Computed properties of Co2Cu4AgNi (Pmm2)

This crystal was derived from Co2Cu5Al (Pmm2; itself made from Cu by substitution) by replacing 20% of the Cu by Ag in an ordered pattern, then replacing Al by Ni.

VASP relaxed the cell in PBEsol, with PBE PAW potentials (Co, Ni, Cu, Ag), a 500 eV cutoff, Gaussian smearing of 0.1 eV. A copy was also relaxed with the machine-learned potential MACE-MPA-0.

Computing times, on virtual CPUs of a shared Intel Xeon server
Method | k-points | One run
PBEsol (VASP) | 14×11×4 | 2.9 min on 8 CPUs
MACE-MPA-0 | n/a | under 1 s on 1 CPU
One run is the wall time to compute the 8-atom cell from scratch, at fixed geometry with those k-points, plus any analysis of its bands, orbitals and charges, which differs between methods.

The density of states is a broadened average over interpolated bands, and can be 20% or more from the value at the Fermi level itself. The spins were started parallel, and another order may lie lower.

Property | PBEsol | MACE-MPA-0
Formation energy (eV/atom) | 0.170 | 0.171
Spin moment per atom (μB) | 0.47 | n/a
Volume per atom (Å³) | 11.70 | 12.39
Bulk modulus (GPa) | n/a | 138
Density of states at E_F (states/eV per atom) | 0.93 | n/a

It has no band gap in PBEsol, and the states at the Fermi level are mainly Co d.

At 0 K, MACE-MPA-0 finds it unstable, with imaginary vibration in a supercell of 64 atoms (down to 50i cm⁻¹). In PBEsol it is unstable against its elements.

{"space_group": "Pmm2 (No. 25)", "abc_angstrom": [2.547, 3.527, 10.421], "angles": [90, 90, 90], "sites": [["Ni", "1d", 0.5, 0.5, 0.3828], ["Co", "1a", 0, 0, 0.4945], ["Co", "1d", 0.5, 0.5, 0.149], ["Ag", "1a", 0, 0, 0.0016], ["Cu", "1d", 0.5, 0.5, 0.8576], ["Cu", "1a", 0, 0, 0.7369], ["Cu", "1d", 0.5, 0.5, 0.6167], ["Cu", "1a", 0, 0, 0.261]]}